Magnetic moments of Lu2Ni12AsP6 (Pm)

The starting structure is that of Pr2Fe12P7 (Pm), with Fe replaced by Ni, Pr replaced by Lu, and the P on one of its sites replaced by As.

Method
VASP relaxed the atoms and the lattice in PBE, with PBE PAW potentials (P, Ni_pv, As, Lu_3), a 520 eV cutoff, Gaussian smearing of 0.1 eV and 4×7×4 k-points along the computed cell's own vectors. The spins are collinear and spin–orbit coupling is left out, so no moment has an orbital part. An atom's moment is the part within a sphere round it, so the atoms' moments needn't add up to the cell's.

Computing times, on virtual CPUs of a shared Intel Xeon server
Method | k-points | Work | Runs | Total CPU time
PBE (VASP) | 4×7×4 | 1 cell of 21 atoms, relaxed | 4 | 7.6 h
A total includes any relaxation, mostly from another method's geometry, and further runs for band edges, spin states, other properties or references, whose cells and meshes can differ.

The PBE formation energy is against the pure elements, each relaxed by the same method, and has no fitted corrections. In a test on known compounds, such values lay typically 0.05 eV per atom from measured enthalpies, and over 0.18 in one case of ten. It doesn't show whether the crystal is stable against other compounds.

Structure
The crystal is monoclinic, Pm (No. 6), with a = 9.029 Å, b = 3.663 Å, c = 9.070 Å, β = 119.8°. These and the sites are of the conventional cell, and the computed one has 21 atoms.

Element | Site | Position | Spin moment in PBE (μB)
P | 1a | 0.8869, 0, 0.2937 | 0.00
P | 1a | 0.7110, 0, 0.5948 | 0.00
P | 1b | 0.2958, 1/2, 0.4080 | 0.00
P | 1b | 0.5937, 1/2, 0.8867 | 0.00
P | 1b | 0.1124, 1/2, 0.7034 | 0.00
P | 1a | 1.0000, 0, 0.0019 | 0.00
Ni | 1a | 0.6349, 0, 0.0622 | 0.00
Ni | 1a | 0.9386, 0, 0.5610 | 0.00
Ni | 1a | 0.4399, 0, 0.3896 | 0.00
Ni | 1a | 0.1250, 0, 0.2780 | 0.00
Ni | 1a | 0.7267, 0, 0.8467 | 0.00
Ni | 1a | 0.1441, 0, 0.8701 | 0.00
Ni | 1b | 0.0529, 1/2, 0.4330 | 0.00
Ni | 1b | 0.5690, 1/2, 0.6208 | 0.00
Ni | 1b | 0.3776, 1/2, 0.9388 | 0.00
Ni | 1b | 0.8771, 1/2, 0.0961 | 0.00
Ni | 1b | 0.9012, 1/2, 0.7744 | 0.00
Ni | 1b | 0.1968, 1/2, 0.1148 | 0.00
As | 1a | 0.4082, 0, 0.1195 | 0.00
Lu | 1a | 0.3340, 0, 0.6667 | 0.00
Lu | 1b | 0.6742, 1/2, 0.3398 | 0.00

Results
Property | Method and value
Net spin moment of the 21-atom cell | PBE gives 0.00 μB
Formation energy | PBE gives −0.737 eV/atom
Volume | PBE gives 12.39 Å³ per atom

In PBE the state given has no atom with a moment of 0.1 μB or more, and no gap or one of under 0.1 eV. Its spins started with sizes of 1.5 μB on Ni. The crystal was first relaxed from a start with parallel spins, and two other patterns of signs were then tried at that geometry. Both ended with much the same moments as the first. An order that wasn't tried may lie lower. The relaxation kept the symmetry of the atoms and their starting spins. Any distortions of under 0.02 Å were then averaged out.